Relaxed structures: Ti3C2Ge

In Ti3C2Ge, every Ti atom was replaced by Be or Fe. Each began in the structure of Ti3C2Ge, and the atoms and the lattice relaxed within its symmetry.

Fe3C2Ge (P63/mmc), spin-polarized, relaxed in LAK (VASP) (doubtful):
{"group": "P6_3/mmc", "cell": {"a": 2.969, "c": 16.255}, "sites": [["C", "4f", "1/3", "2/3", 0.5801], ["Fe", "2a", 0, 0, 0], ["Fe", "4f", "1/3", "2/3", 0.1275], ["Ge", "2b", 0, 0, 0.25]]}

Fe3C2Ge (P63/mmc), held on the lattice of Ti3C2Ge, spin-polarized, relaxed in PBEsol (VASP):
{"group": "P6_3/mmc", "cell": {"a": 3.065, "c": 17.714}, "sites": [["C", "4f", "1/3", "2/3", 0.5708], ["Fe", "2a", 0, 0, 0], ["Fe", "4f", "1/3", "2/3", 0.1079], ["Ge", "2b", 0, 0, 0.25]]}
